Crystal record: SrMgCuBi2 (P3m1)

This crystal was derived from SrMgCuSb2 (P3m1; itself made from YbMg2Bi2 by substitution) by replacing Sb by Bi.

Method
Structure relaxed by PBEsol in the program GPAW. Relaxed separately: the machine-learned potential MACE-MPA-0, LAK (VASP) and RPBE (VASP).

Computing times, on virtual CPUs of a shared server
Method | k-points | One run
PBEsol (GPAW) | 10×10×5 | 2.5 min on 2 CPUs
RPBE (VASP) | 10×10×5 | not given
LAK (VASP) | 10×10×5 | not given
MACE-MPA-0 | n/a | under 1 s on 1 CPU
One run is the wall time to compute the 5-atom cell from scratch, at fixed geometry with those k-points, plus any analysis of its bands, orbitals and charges, which differs between methods.

The density of states is a broadened average over interpolated bands, and can be 20% or more from the value at the Fermi level itself.

Structure
The crystal is trigonal (P3m1). Its primitive cell in extended XYZ format, in Å:
5
Lattice="4.5344 0 0 -2.2672 -3.9269 0 0 0 -8.0316" pbc="T T T"
Mg 0 0 -4.89
Cu 0 -2.618 -3.118
Sr 2.267 -1.309 -0.001
Bi 0 0 -2.111
Bi 0 -2.618 -5.943

Properties
Property | PBEsol | MACE-MPA-0 | LAK | RPBE
Formation energy (eV/atom) | −0.315 | −0.326 | −0.291 | −0.298
Volume per atom (Å³) | 28.60 | 30.09 | 31.30 | 31.45
Bulk modulus (GPa) | n/a | 39 | n/a | n/a
Density of states at E_F (states/eV per atom) | 0.44 | n/a | 0.47 | 0.49
Highest phonon at Γ (cm⁻¹) | n/a | 239 | n/a | n/a

It has no band gap in PBEsol, and the states at the Fermi level are mainly Bi p and Cu d. Local-orbital PBE in the program CP2K has no result, as it failed a test of convergence.

Stability
At 0 K, local-orbital PBE in the program SIESTA finds no imaginary vibration at the zone centre.